Crystal record: MnAuSi (Cm)

The starting structure is that of TiRuSi (Ima2), with Ti replaced by Mn, and Ru replaced by Au.

VASP relaxed the atoms and the lattice in PBE, with PBE PAW potentials (Si, Mn_pv, Au), a 520 eV cutoff, Gaussian smearing of 0.1 eV and 5×5×5 k-points along the computed cell's own vectors. The spins are collinear and spin–orbit coupling is left out, so no moment has an orbital part. An atom's moment is the part within a sphere round it, so the atoms' moments needn't add up to the cell's. In a test, such moments on V to Ni lay typically 0.2 to 0.4 μB from measured ordered moments. In a test, a search of spin orders like the one below ended with antiparallel spins for three in four known antiferromagnets, and with parallel ones for seven in eight ferromagnets.

Computing times, on virtual CPUs of a shared Intel Xeon server
Method | k-points | Work | Runs | Total CPU time
PBE (VASP) | 5×5×5 | 1 cell of 18 atoms, relaxed | 27 | 20 h
A total includes any relaxation, mostly from another method's geometry, and further runs for band edges, spin states, other properties or references, whose cells and meshes can differ.

The atoms moved far, or the cell changed much in shape, as it relaxed. So its bonds may not be those of the starting structure. The PBE formation energy is against the pure elements, each relaxed by the same method, and has no fitted corrections. In a test on known compounds, such values lay typically 0.05 eV per atom from measured enthalpies, and over 0.18 in one case of ten. It doesn't show whether the crystal is stable against other compounds.

The crystal is monoclinic, Cm (No. 8), with a = 14.105 Å, b = 6.062 Å, c = 7.406 Å, β = 121.0°. These and the sites are of the conventional cell, and the computed one has 18 atoms.

Element | Site | Position | Spin moment in PBE (μB)
Si | 2a | 0.7507, 0, 0.4882 | −0.01
Si | 4b | 0.0833, 0.2055, 0.8203 | −0.02
Si | 4b | 0.4173, 0.2803, 0.1627 | −0.05
Si | 2a | 0.2520, 0, 0.4897 | 0.00
Mn | 2a | 0.2660, 0, 0.8890 | 3.23
Mn | 2a | 0.5569, 0, 0.1374 | 3.40
Mn | 2a | 0.4328, 0, 0.5044 | −3.43
Mn | 2a | 0.0666, 0, 0.1373 | 3.07
Mn | 2a | 0.7464, 0, 0.8627 | 3.34
Mn | 2a | 0.9288, 0, 0.4931 | −3.01
Au | 4b | 0.2449, 0.2536, 0.1870 | 0.00
Au | 4b | 0.4014, 0.2502, 0.7972 | 0.00
Au | 4b | 0.1029, 0.2520, 0.5030 | −0.02

Net spin moment of the 18-atom cell: PBE gives 6.49 μB
Formation energy: PBE gives −0.020 eV/atom
Volume: PBE gives 15.07 Å³ per atom

In PBE the state given has antiparallel spins that don't cancel, and no gap or one of under 0.1 eV. Its spins started with sizes of 4 μB on Mn. The crystal was first relaxed from a start with parallel spins, and two other patterns of signs were then tried at that geometry. The lower lay 15 meV per atom of Mn below the first state, so it was relaxed in its turn and is the one given. The first had parallel spins, with a net moment of 17.30 μB for this cell. An order that wasn't tried may lie lower. The relaxation kept the symmetry of the atoms and their starting spins. Any distortions of under 0.02 Å were then averaged out. The crystal started in the space group Ima2 and ended in Cm. That change may belong to this one state at 0 K, and need not be seen in a sample.